Relaxed structures: CsSb

The crystal structure of CsSb was changed from P212121 to zinc blende, wurtzite or NiAs type. The composition was held, and the atoms and the lattice relaxed within each structure's symmetry.

CsSb (P212121), relaxed in r2SCAN (VASP):
{"group": "P2_12_12_1", "cell": {"a": 7.457, "b": 7.726, "c": 13.451}, "sites": [["Cs", "4a", 0.0928, 0.6055, 0.4164], ["Cs", "4a", 0.1747, 0.8358, 0.7822], ["Sb", "4a", 0.0896, 0.066, 0.5297], ["Sb", "4a", 0.1759, 0.6767, 0.1133]]}

CsSb (P212121), relaxed in PBEsol (Quantum ESPRESSO):
{"group": "P2_12_12_1", "cell": {"a": 7.35, "b": 7.574, "c": 13.118}, "sites": [["Cs", "4a", 0.0928, 0.6031, 0.4175], ["Cs", "4a", 0.175, 0.8333, 0.7826], ["Sb", "4a", 0.0901, 0.0629, 0.5303], ["Sb", "4a", 0.1753, 0.6755, 0.1162]]}

CsSb (P212121), relaxed in LDA (CP2K):
{"group": "P2_12_12_1", "cell": {"a": 7.27, "b": 7.497, "c": 12.887}, "sites": [["Cs", "4a", 0.0928, 0.6029, 0.418], ["Cs", "4a", 0.1755, 0.82, 0.7785], ["Sb", "4a", 0.093, 0.0609, 0.5281], ["Sb", "4a", 0.1766, 0.6752, 0.1189]]}

CsSb (F-43m), unstable to distortion according to a learned potential, relaxed in r2SCAN (VASP):
{"group": "F-43m", "cell": {"a": 8.755}, "sites": [["Cs", "4a", 0, 0, 0], ["Sb", "4d", 0.25, 0.25, 0.75]]}

CsSb (F-43m), unstable to distortion according to a learned potential, relaxed in PBEsol (Quantum ESPRESSO):
{"group": "F-43m", "cell": {"a": 8.459}, "sites": [["Cs", "4a", 0, 0, 0], ["Sb", "4d", 0.25, 0.25, 0.75]]}

CsSb (F-43m), unstable to distortion according to a learned potential, relaxed in LDA (CP2K):
{"group": "F-43m", "cell": {"a": 8.394}, "sites": [["Cs", "4a", 0, 0, 0], ["Sb", "4d", 0.25, 0.25, 0.75]]}

CsSb (P63/mmc), unstable to distortion according to a learned potential, relaxed in r2SCAN (VASP):
{"group": "P6_3/mmc", "cell": {"a": 6.772, "c": 7.554}, "sites": [["Cs", "2d", "1/3", "2/3", 0.75], ["Sb", "2c", "1/3", "2/3", 0.25]]}

CsSb (P63/mmc), unstable to distortion according to a learned potential, relaxed in PBEsol (Quantum ESPRESSO):
{"group": "P6_3/mmc", "cell": {"a": 6.63, "c": 7.143}, "sites": [["Cs", "2d", "1/3", "2/3", 0.75], ["Sb", "2c", "1/3", "2/3", 0.25]]}

CsSb (P63/mmc), unstable to distortion according to a learned potential, relaxed in LDA (CP2K):
{"group": "P6_3/mmc", "cell": {"a": 6.458, "c": 7.273}, "sites": [["Cs", "2d", "1/3", "2/3", 0.75], ["Sb", "2c", "1/3", "2/3", 0.25]]}
